Relaxed structures: SnGeO4

Films of SnGeO4 with (100) faces were cut to different thicknesses. Each has the bulk's composition, and bare surfaces. The in-plane lattice was held at the bulk's, and all atoms relaxed.

The (100) surface of SnGeO4 (P-421m), 4.7 Å film, relaxed in PBE (GPAW):
12
Lattice="4.6518 0 0 0 6.1511 0 0 0 17.1806" pbc="T T F"
O 3.925 2.826 6.34
O 3.743 5.972 6.538
Ge 4.217 1.342 7.306
Sn 4.059 4.329 7.62
O 1.294 1.134 7.751
O 1.371 4.156 8.227
O 3.697 1.995 8.954
O 3.62 5.017 9.43
Sn 1.733 1.822 9.56
Ge 1.891 4.809 9.874
O 1.417 0.179 10.643
O 1.599 3.325 10.84

The (100) surface of SnGeO4 (P-421m), 7.0 Å film, relaxed in PBE (GPAW):
18
Lattice="4.6518 0 0 0 6.1511 0 0 0 19.5066" pbc="T T F"
O 4.098 3.691 6.366
O 3.911 0.887 6.473
Sn 4.61 5.36 7.374
Ge 4.548 2.309 7.483
O 1.015 0.865 8.195
O 1.09 3.781 8.27
O 3.326 2.404 8.899
O 3.263 5.299 8.914
Sn 2.326 0.796 9.753
Ge 2.326 3.845 9.753
O 1.326 2.404 10.608
O 1.389 5.299 10.593
O 3.562 3.781 11.237
O 3.637 0.865 11.312
Ge 0.104 2.309 12.024
Sn 0.042 5.36 12.132
O 0.741 0.887 13.033
O 0.553 3.691 13.141

The (100) surface of SnGeO4 (P-421m), 9.3 Å film, relaxed in PBE (GPAW):
24
Lattice="4.6518 0 0 0 6.1511 0 0 0 21.8325" pbc="T T F"
O 4.045 3.68 6.354
O 3.848 0.874 6.466
Sn 4.54 5.348 7.372
Ge 4.487 2.297 7.474
O 0.946 0.852 8.196
O 1.014 3.772 8.275
O 3.25 2.396 8.873
O 3.199 5.281 8.918
Ge 2.252 3.818 9.745
Sn 2.264 0.797 9.755
O 1.32 2.398 10.65
O 1.398 5.289 10.622
O 3.724 0.862 11.21
O 3.646 3.753 11.183
Ge 4.578 2.334 12.088
Sn 4.589 5.354 12.078
O 0.874 0.87 12.915
O 0.924 3.755 12.96
O 3.34 2.379 13.558
O 3.272 5.299 13.636
Ge 2.161 3.854 14.358
Sn 2.214 0.803 14.46
O 1.522 5.277 15.366
O 1.719 2.471 15.478
